Relaxed structures: TaO2

The crystal structure of TaO2 was changed from I41/a to anatase, rutile or Pbca. The composition was held, and the atoms and the lattice relaxed within each structure's symmetry.

TaO2 (I41/amd), relaxed in PBE:
{"group": "I4_1/amd", "origin": 2, "cell": {"a": 4.04, "c": 8.837}, "sites": [["O", "8e", 0, 0.25, 0.1194], ["Ta", "4a", 0, 0.25, 0.875]]}

TaO2 (P42/mnm), unstable to distortion according to a learned potential, relaxed in PBE:
{"group": "P4_2/mnm", "cell": {"a": 4.997, "c": 2.876}, "sites": [["O", "4f", 0.2138, 0.7862, 0.5], ["Ta", "2a", 0, 0, 0]]}

TaO2 (Pbca), relaxed in PBE:
{"group": "Pbca", "cell": {"a": 4.972, "b": 5.36, "c": 9.828}, "sites": [["O", "8c", 0.1786, 0.6535, 0.5314], ["O", "8c", 0.2432, 0.6027, 0.7892], ["Ta", "8c", 0.0534, 0.1431, 0.1443]]}
